Relaxed structures: CoCu

Films of CoCu with (10-10) faces were cut to different thicknesses. Each has the bulk's composition, and bare surfaces. The in-plane lattice was held at the bulk's, and all atoms relaxed.

The (10-10) surface of CoCu (P63/mmc), 4.3 Å film, spin-polarized, relaxed in PBEsol (GPAW):
8
Lattice="2.4627 0 0 0 8.3382 0 0 0 16.5448" pbc="T T F"
Co 0 2.085 6.901
Cu 1.231 4.194 7.162
Cu 1.231 8.313 7.162
Co 0 6.254 7.711
Co 1.231 2.085 8.833
Cu 0 0.025 9.383
Cu 0 4.144 9.383
Co 1.231 6.254 9.643

The (10-10) surface of CoCu (P63/mmc), 6.4 Å film, spin-polarized, relaxed in PBEsol (GPAW):
12
Lattice="2.4627 0 0 0 8.3382 0 0 0 18.6717" pbc="T T F"
Co 0 2.085 6.794
Cu 1.231 4.207 7.147
Cu 1.231 8.301 7.147
Co 0 6.254 7.838
Co 1.231 2.085 8.76
Cu 0 0 9.336
Cu 0 4.169 9.336
Co 1.231 6.254 9.912
Co 0 2.085 10.833
Cu 1.231 0.038 11.524
Cu 1.231 4.132 11.524
Co 0 6.254 11.878

The (10-10) surface of CoCu (P63/mmc), 8.5 Å film, spin-polarized, relaxed in PBEsol (GPAW):
16
Lattice="2.4627 0 0 0 8.3382 0 0 0 20.7985" pbc="T T F"
Co 0 2.085 6.761
Cu 1.231 4.213 7.135
Cu 1.231 8.294 7.135
Co 0 6.254 7.887
Co 1.231 2.085 8.72
Cu 0 0.005 9.32
Cu 0 4.164 9.32
Co 1.231 6.254 9.959
Co 0 2.085 10.839
Cu 1.231 4.174 11.478
Cu 1.231 8.334 11.478
Co 0 6.254 12.078
Co 1.231 2.085 12.911
Cu 0 0.044 13.664
Cu 0 4.125 13.664
Co 1.231 6.254 14.038
